InBiSbAsSeTe5 (Pm)

InBiSbAsSeTe5 was built from Bi2Sb2SeTe5 (P2/m; itself made from Sb2Te3 by substitution) by replacing 50% of the Sb by As in an ordered pattern, then replacing 50% of the Bi by In in an ordered pattern.

Method
Structure relaxed by PBE+D3(BJ) in the program VASP.

Computing times, on virtual CPUs of a shared server
Method | k-points | One run
PBE+D3(BJ) (VASP) | 4×7×3 | 5.4 min on 1 CPU
r2SCAN+rVV10 (VASP) | 4×7×3 | 7.5 min on 2 CPUs
One run is the wall time to compute the 10-atom cell from scratch, at fixed geometry with those k-points, plus any analysis of its bands, orbitals and charges, which differs between methods.

Structure
The crystal is monoclinic (Pm). Its primitive cell in POSCAR format:
InBiSbAsSeTe5
1.0
7.2248 0 0.0323
0 4.2049 0
-2.3659 0 9.7396
Se As Sb Te In Bi
1 1 1 5 1 1
Direct
0.4935 0.5 0.9871
0.5924 0 0.8072
0.3981 0 0.1748
0.7805 0 0.3849
0.2306 0 0.6405
0.9999 0 0.9885
0.2969 0.5 0.3579
0.7049 0.5 0.6552
0.1146 0.5 0.8054
0.8886 0.5 0.1985

In has 1 Se at 2.92 and 5 Te at 2.91 to 3.03 Å; Bi has 1 Se at 3.14 and 5 Te at 3.01 to 3.21 Å; Sb has 2 Se at 3.01 and 4 Te at 2.99 to 3.06 Å.

Properties
Property | PBE+D3(BJ)
Formation energy (eV/atom) | −0.171
Volume per atom (Å³) | 29.62

It has no band gap in PBE+D3(BJ).